Crystal record: BiAs2ScSe2Te4 (Pm)

BiAs2ScSe2Te4 was derived from Bi3SbSe2Te4 (R3m; itself made from Bi2Te3 by substitution) by replacing 66.7% of the Bi by As in an ordered pattern, then replacing Sb by Sc.

VASP relaxed the cell in r2SCAN+rVV10, with PBE PAW potentials (Sc_sv, As, Se, Te, Bi_d), a 450 eV cutoff, Gaussian smearing of 0.02 eV. That geometry also served for the hybrid HSE06 (VASP). A copy was also relaxed with rev-vdW-DF2 (VASP).

Computing times, on virtual CPUs of a shared Intel Xeon server
Method | k-points | One run
r2SCAN+rVV10 (VASP) | 5×3×1 | 5.4 min on 6 CPUs
rev-vdW-DF2 (VASP) | 5×3×1 | 3.3 min on 6 CPUs
MVS (VASP) | 5×3×1 | 15 min on 1 CPU
HSE06 (VASP) | 3×2×1 | 4.4 min on 12 CPUs
B3LYP (VASP) | 3×2×1 | 6 min on 12 CPUs
One run is the wall time to compute the 20-atom cell from scratch, at fixed geometry with those k-points, plus any analysis of its bands, orbitals and charges, which differs between methods.

Spin-orbit coupling is left out of the properties listed below, though the crystal holds Bi and Te.

Property | r2SCAN+rVV10 | HSE06 | rev-vdW-DF2
Band gap (eV) | 0.52 | 0.75 | 0.49
Formation energy (eV/atom) | −0.404 | n/a | −0.363
Volume per atom (Å³) | 28.90 | n/a | 28.47
Harmonic-mean electron mass (m_e) | 0.295 | n/a | 0.183

In r2SCAN+rVV10 the gap is nearly direct; the valence edge is mainly Te p. The hybrid B3LYP in the program VASP disagrees on the band gap, giving 1.10 eV.

The crystal is monoclinic (Pm). Its primitive cell in POSCAR format:
BiAs2ScSe2Te4
1.0
-2.0245 -3.5066 0
-6.2476 3.607 0.016
2.1228 -1.2256 -19.7921
Se Sc Te As Bi
4 2 8 4 2
Direct
0 0.0732 0.3214
0.5 0.6498 0.3293
0.5 0.0887 0.8375
0 0.6261 0.829
0 0.6719 0.0927
0.5 0.1978 0.0937
0.5 0.8835 0.1656
0 0.3861 0.1768
0 0.0029 0.9991
0.5 0.4902 0.9966
0 0.9457 0.6884
0.5 0.3872 0.6829
0.5 0.0165 0.4997
0 0.5057 0.4985
0 0.2474 0.9061
0.5 0.7799 0.8929
0 0.2115 0.5961
0 0.8171 0.3952
0.5 0.7169 0.603
0.5 0.3017 0.3957